Relaxed structures: Zn2Cd2SSe2Te

In Zn2Cd2SSe2Te, every Cd atom was replaced by Mg, Hg or Pb. Each began in the structure of Zn2Cd2SSe2Te, and the atoms and the lattice relaxed within its symmetry.

Zn2Cd2SSe2Te (Amm2), relaxed in HSE06 (VASP):
{"group": "Amm2", "cell": {"a": 4.201, "b": 8.397, "c": 12.036}, "sites": [["Cd", "4e", 0.5, 0.2334, 0.7485], ["S", "2b", 0.5, 0, 0.8878], ["Se", "4d", 0, 0.2481, 0.1144], ["Te", "2b", 0.5, 0, 0.3834], ["Zn", "2a", 0, 0, 0.5097], ["Zn", "2a", 0, 0, 0.9933]]}

Mg2Zn2SSe2Te (Amm2), relaxed in PBEsol (VASP):
{"group": "Amm2", "cell": {"a": 4.12, "b": 8.239, "c": 11.704}, "sites": [["Mg", "4e", 0.5, 0.2288, 0.7479], ["S", "2b", 0.5, 0, 0.8845], ["Se", "4d", 0, 0.247, 0.1186], ["Te", "2b", 0.5, 0, 0.3791], ["Zn", "2a", 0, 0, 0.5095], ["Zn", "2a", 0, 0, 0.9939]]}

Mg2Zn2SSe2Te (Amm2), relaxed in r2SCAN (VASP):
{"group": "Amm2", "cell": {"a": 4.139, "b": 8.276, "c": 11.726}, "sites": [["Mg", "4e", 0.5, 0.2291, 0.7478], ["S", "2b", 0.5, 0, 0.8831], ["Se", "4d", 0, 0.2478, 0.1196], ["Te", "2b", 0.5, 0, 0.3784], ["Zn", "2a", 0, 0, 0.509], ["Zn", "2a", 0, 0, 0.9946]]}

Zn2Hg2SSe2Te (Amm2), relaxed in PBEsol (VASP):
{"group": "Amm2", "cell": {"a": 4.162, "b": 8.333, "c": 12.005}, "sites": [["Hg", "4e", 0.5, 0.2353, 0.7491], ["S", "2b", 0.5, 0, 0.8894], ["Se", "4d", 0, 0.2472, 0.1119], ["Te", "2b", 0.5, 0, 0.3857], ["Zn", "2a", 0, 0, 0.5116], ["Zn", "2a", 0, 0, 0.9911]]}

Zn2Hg2SSe2Te (Amm2), relaxed in r2SCAN (VASP):
{"group": "Amm2", "cell": {"a": 4.19, "b": 8.376, "c": 12.105}, "sites": [["Hg", "4e", 0.5, 0.2367, 0.749], ["S", "2b", 0.5, 0, 0.8898], ["Se", "4d", 0, 0.2471, 0.1116], ["Te", "2b", 0.5, 0, 0.3865], ["Zn", "2a", 0, 0, 0.5118], ["Zn", "2a", 0, 0, 0.9907]]}

Zn2Pb2SSe2Te (Amm2), unstable to distortion according to a learned potential, relaxed in PBEsol (VASP):
{"group": "Amm2", "cell": {"a": 4.231, "b": 8.338, "c": 13.324}, "sites": [["Pb", "4e", 0.5, 0.2027, 0.7457], ["S", "2b", 0.5, 0, 0.9262], ["Se", "4d", 0, 0.2473, 0.6006], ["Te", "2b", 0.5, 0, 0.3791], ["Zn", "2a", 0, 0, 0.002], ["Zn", "2a", 0, 0, 0.5001]]}

Zn2Pb2SSe2Te (Amm2), unstable to distortion according to a learned potential, relaxed in r2SCAN (VASP):
{"group": "Amm2", "cell": {"a": 4.254, "b": 8.431, "c": 13.424}, "sites": [["Pb", "4e", 0.5, 0.2043, 0.7459], ["S", "2b", 0.5, 0, 0.9263], ["Se", "4d", 0, 0.2466, 0.6003], ["Te", "2b", 0.5, 0, 0.3788], ["Zn", "2a", 0, 0, 0.0024], ["Zn", "2a", 0, 0, 0.5002]]}

Zn2Hg2SSe2Te (Amm2), held on the lattice of Zn2Cd2SSe2Te, relaxed in HSE06 (VASP):
{"group": "Amm2", "cell": {"a": 4.201, "b": 8.398, "c": 12.036}, "sites": [["Hg", "4e", 0.5, 0.2369, 0.7489], ["S", "2b", 0.5, 0, 0.8879], ["Se", "4d", 0, 0.2474, 0.113], ["Te", "2b", 0.5, 0, 0.3856], ["Zn", "2a", 0, 0, 0.5115], ["Zn", "2a", 0, 0, 0.9912]]}

Zn2Hg2SSe2Te (Amm2), held on the lattice of Zn2Cd2SSe2Te, relaxed in PBEsol (VASP):
{"group": "Amm2", "cell": {"a": 4.155, "b": 8.306, "c": 11.92}, "sites": [["Hg", "4e", 0.5, 0.2349, 0.749], ["S", "2b", 0.5, 0, 0.8898], ["Se", "4d", 0, 0.247, 0.1119], ["Te", "2b", 0.5, 0, 0.3857], ["Zn", "2a", 0, 0, 0.5115], ["Zn", "2a", 0, 0, 0.9911]]}

Zn2Hg2SSe2Te (Amm2), held on the lattice of Zn2Cd2SSe2Te, relaxed in r2SCAN (VASP):
{"group": "Amm2", "cell": {"a": 4.184, "b": 8.363, "c": 12.013}, "sites": [["Hg", "4e", 0.5, 0.236, 0.749], ["S", "2b", 0.5, 0, 0.8902], ["Se", "4d", 0, 0.2471, 0.1115], ["Te", "2b", 0.5, 0, 0.3863], ["Zn", "2a", 0, 0, 0.5116], ["Zn", "2a", 0, 0, 0.991]]}
